RhIn2 (I4/mcm)

The starting structure is a calculated one, made by putting other elements into a structure from the Materials Project or the Crystallography Open Database and relaxing it with the learned potential PET-OMat.

The DFT code relaxed the cell in PBEsol, with the DFT code's soft PAW datasets, plane waves to 420 eV, Gaussian smearing of 0.1 eV. A copy was also relaxed with the hybrid HSE06.

Computing times, on virtual CPUs of a shared AMD EPYC server
Method | k-points | One run
PBEsol | 8×8×8 | 26 s on 1 CPU
r2SCAN | 8×8×8 | 20 s on 1 CPU
HSE06 | 7×7×7 | 37 s on 6 CPUs
PBEsol+DMFT (w2dynamics) | 10×10×10 | not given
One run is the wall time to compute the 6-atom cell from scratch, at fixed geometry with those k-points, plus any analysis of its bands, orbitals and charges, which differs between methods. DMFT's k-points and times are for primitive cells, which can have fewer atoms, and one run covers its bands and all the iterations of its loop.

The plasma energy is the unscreened one, from the bands' slopes on the Fermi surface, which was sampled on a fine grid of its own, and not on the k-mesh. It is not the plasmon's energy, which is shifted by transitions between bands. Among metals that have been measured, Drude fits to optical data mostly come within 10% of such values for simple and noble metals. They are up to about 40% lower for transition metals and their compounds, and lower still for strongly correlated ones. The mean over directions is a root mean square. The resistivity is only the part that phonons cause in a perfect, ordered crystal, by the Boltzmann equation with harmonic phonons and no thermal expansion. In tests, half of 74 compounds measured 1.1 to 2 times r2SCAN's value, or 1.2 to 2.1 times PBEsol's, in part from their defects. A quarter measured more, carbides often several times as much, and a few about a third less than was computed. The mean over directions is the inverse of the mean conductivity, and is near a polycrystal's value. HSE06 tends to make a metal's bands too wide and its moments too large, so a GGA is often nearer to measurement.

data_RhIn2
_symmetry_space_group_name_H-M 'I4/mcm'
_symmetry_Int_Tables_number 140
_cell_length_a 6.369
_cell_length_b 6.369
_cell_length_c 5.78
_cell_angle_alpha 90
_cell_angle_beta 90
_cell_angle_gamma 90
loop_
_atom_site_label
_atom_site_fract_x
_atom_site_fract_y
_atom_site_fract_z
Rh1 0 0 0.25
In1 0.3198 0.1802 0

Formation energy (eV/atom): PBEsol gives −0.347, HSE06 gives −0.509
Volume per atom (Å³): PBEsol gives 19.54, HSE06 gives 20.16
Resistivity from phonons at 300 K (mean over directions), in μΩ cm: PBEsol gives 13.1
Drude plasma energy (mean over directions), in eV: PBEsol gives 6.63

It has no band gap in PBEsol, and the states at the Fermi level are mainly In p and Rh d. It has none in HSE06 either. Dynamical mean-field theory (PBEsol+DMFT in w2dynamics; U = 4.5 eV and J = 0.67 eV on Rh d) describes the paramagnet at 600 K. Such results depend on U and J. The paramagnet is a Fermi liquid. It has a mass enhancement of 1.1 and no large unscreened d moment.

At 0 K, PBEsol finds no imaginary vibration in a supercell of 48 atoms. r2SCAN in a DFT program relaxes the crystal into a higher symmetry, or very nearly so.